Orthorhombic CdZnPbO4 from first principles

This crystal was derived from CdZnSnO4 (Pmc21; itself made from Cd2SnO4 by substitution) by replacing Sn by Pb.

How was it computed?
The geometry is from PBE (420 eV cutoff) under symmetry constraints. Single-point runs followed with the hybrid HSEsol. Values from the machine-learned potential MACE-MPA-0+D3(BJ) follow a separate relaxation.

Computing times, on virtual CPUs of a shared Intel Xeon (Granite Rapids) server
Method | k-points | One run
PBE | 8×3×4 | 84 s on 1 CPU
r2SCAN | 8×3×4 | 50 s on 1 CPU
HSEsol | 4×2×2 | 3.9 min on 2 CPUs
MACE-MPA-0+D3(BJ) | n/a | under 1 s on 1 CPU
One run is the wall time to compute the 14-atom cell from scratch, at fixed geometry with those k-points, plus any analysis of its bands, orbitals and charges, which differs between methods.

Spin-orbit coupling is left out of the properties listed below, though the crystal holds Pb.

Where are the atoms?
The crystal is orthorhombic (Pmma). Its primitive cell in POSCAR format:
CdZnPbO4
1.0
3.4148 0 0
0 9.1077 0
0 0 6.3584
O Zn Cd Pb
8 2 2 2
Direct
0 0.9827 0.4643
0 0.4598 0.4643
0 0.0173 0.9643
0 0.5402 0.9643
0.5 0.7586 0.7305
0.5 0.7586 0.1981
0.5 0.2414 0.6981
0.5 0.2414 0.2305
0.5 0.878 0.4643
0.5 0.122 0.9643
0.5 0.5 0.7143
0.5 0.5 0.2143
0 0.2151 0.4643
0 0.7849 0.9643

What does the calculation predict?
Property | Method and value
Band gap (eV) | PBE gives 0.00, HSEsol gives 1.02
Formation energy (eV/atom) | PBE gives −1.070, MACE-MPA-0+D3(BJ) gives −1.282
Volume per atom (Å³) | PBE gives 14.13, MACE-MPA-0+D3(BJ) gives 13.80
Bulk modulus (GPa) | PBE gives 116, MACE-MPA-0+D3(BJ) gives 122
Shear modulus (GPa) | MACE-MPA-0+D3(BJ) gives 38
Debye temperature from elasticity (K) | MACE-MPA-0+D3(BJ) gives 308

It has no band gap in PBE.

What is known of its stability?
At 0 K, PBE finds no imaginary vibration at the zone centre.